Relaxed structures: ScInAlGaO6

One point defect at a time was put into ScInAlGaO6: Ga vacancy; Al-on-Ga antisite. The perfect cell has 40 atoms. Its lattice was held, and the atoms relaxed.

A neutral Ga vacancy in ScInAlGaO6 (R3), 40-atom cell, spin-polarized, relaxed in PBEsol (VASP):
{"group": "R3", "cell": {"a": 10.255, "c": 13.953}, "sites": [["Al", "3a", 0, 0, 0.6513], ["Al", "9b", 0.0033, 0.507, 0.6522], ["Ga", "9b", 0.1632, 0.3337, 0.6843], ["In", "3a", 0, 0, 0.8629], ["In", "9b", 0.1657, 0.334, 0.2055], ["O", "9b", 0.0012, 0.1496, 0.7398], ["O", "9b", 0.0044, 0.6576, 0.739], ["O", "9b", 0.0167, 0.1825, 0.0764], ["O", "9b", 0.0299, 0.859, 0.5821], ["O", "9b", 0.0302, 0.3587, 0.5869], ["O", "9b", 0.1434, 0.4457, 0.0793], ["O", "9b", 0.1505, 0.6758, 0.5862], ["O", "9b", 0.1748, 0.1483, 0.2487], ["Sc", "3a", 0, 0, 0.168], ["Sc", "9b", 0.164, 0.8294, 0.475]]}

A neutral Al-on-Ga antisite in ScInAlGaO6 (R3), 40-atom cell, relaxed in PBEsol (VASP):
{"group": "R3", "cell": {"a": 10.255, "c": 13.953}, "sites": [["Al", "3a", 0, 0, 0.3476], ["Al", "3a", 0, 0, 0.654], ["Al", "9b", 0.168, 0.3359, 0.987], ["Ga", "9b", 0, 0.5003, 0.3511], ["In", "3a", 0, 0, 0.8662], ["In", "9b", 0.1659, 0.8323, 0.1991], ["O", "9b", 0.0024, 0.1513, 0.7427], ["O", "9b", 0.003, 0.6511, 0.7431], ["O", "9b", 0.016, 0.1866, 0.0761], ["O", "9b", 0.0259, 0.3542, 0.5863], ["O", "9b", 0.0271, 0.8547, 0.587], ["O", "9b", 0.1442, 0.6717, 0.5866], ["O", "9b", 0.1563, 0.1378, 0.2553], ["O", "9b", 0.1753, 0.0175, 0.408], ["Sc", "3a", 0, 0, 0.141], ["Sc", "9b", 0.0024, 0.4999, 0.1414]]}
